Relaxed structures: HfTiO4

In HfTiO4, every Ti atom was replaced by V or Sn. Each began in the structure of HfTiO4, and the atoms and the lattice relaxed within its symmetry.

HfTiO4 (Pmc21), relaxed in LDA (VASP):
{"group": "Pmc2_1", "cell": {"a": 3.81, "b": 9.252, "c": 6.075}, "sites": [["Hf", "2b", 0.5, 0.3775, 0.9962], ["O", "2a", 0, 0.0022, 0.2534], ["O", "2a", 0, 0.3149, 0.0394], ["O", "2b", 0.5, 0.1501, 0.9863], ["O", "2b", 0.5, 0.4731, 0.7189], ["Ti", "2a", 0, 0.1041, 0.0058]]}

HfVO4 (Pmc21), spin-polarized, relaxed in LDA (VASP):
{"group": "Pmc2_1", "cell": {"a": 3.81, "b": 9.053, "c": 5.829}, "sites": [["Hf", "2b", 0.5, 0.3759, 0.9748], ["O", "2a", 0, 0.0026, 0.2785], ["O", "2a", 0, 0.3163, 0.0324], ["O", "2b", 0.5, 0.1467, 0.0174], ["O", "2b", 0.5, 0.4503, 0.669], ["V", "2a", 0, 0.1057, 0.0278]]}

HfSnO4 (Pmc21), held on the lattice of HfTiO4, relaxed in LDA (VASP):
{"group": "Pmc2_1", "cell": {"a": 3.81, "b": 9.252, "c": 6.075}, "sites": [["Hf", "2b", 0.5, 0.383, 0.9439], ["O", "2a", 0, 0.0756, 0.37], ["O", "2a", 0, 0.321, 0.9921], ["O", "2b", 0.5, 0.1546, 0.9884], ["O", "2b", 0.5, 0.4607, 0.6528], ["Sn", "2a", 0, 0.0978, 0.0528]]}
